Relaxed structures: Au2Cu

Films of Au2Cu with (0001) faces were cut to different thicknesses. Each has the bulk's composition, and bare surfaces. Indices refer to the conventional cell of the ordered crystal (P-3m1). On the cubic axes of the simpler crystal in which Cu and Au aren't told apart, (0001) is of the type {111}. The in-plane lattice was held at the bulk's, and all atoms relaxed.

Au2Cu (P-3m1), relaxed in PBE (GPAW):
{"group": "P-3m1", "cell": {"a": 2.911, "c": 6.721}, "sites": [["Au", "2d", "1/3", "2/3", 0.1863], ["Cu", "1b", 0, 0, 0.5]]}

The (0001) surface of Au2Cu (P-3m1), 6.7 Å film, relaxed in PBE (GPAW):
3
Lattice="2.9113 0 0 -1.4556 2.5212 0 0 0 17.2093" pbc="T T F"
Au 1.456 0.84 6.509
Cu 0 0 8.605
Au 0 1.681 10.7

The (0001) surface of Au2Cu (P-3m1), 13.4 Å film, relaxed in PBE (GPAW):
6
Lattice="2.9113 0 0 -1.4556 2.5212 0 0 0 23.9153" pbc="T T F"
Au 1.456 0.84 6.511
Cu 0 0 8.614
Au 0 1.681 10.714
Au 1.456 0.84 13.202
Cu 0 0 15.301
Au 0 1.681 17.404

The (0001) surface of Au2Cu (P-3m1), 20.1 Å film, relaxed in PBE (GPAW):
9
Lattice="2.9113 0 0 -1.4556 2.5212 0 0 0 30.6212" pbc="T T F"
Au 1.456 0.84 6.502
Cu 0 0 8.606
Au 0 1.681 10.704
Au 1.456 0.84 13.201
Cu 0 0 15.311
Au 0 1.681 17.42
Au 1.456 0.84 19.918
Cu 0 0 22.015
Au 0 1.681 24.12
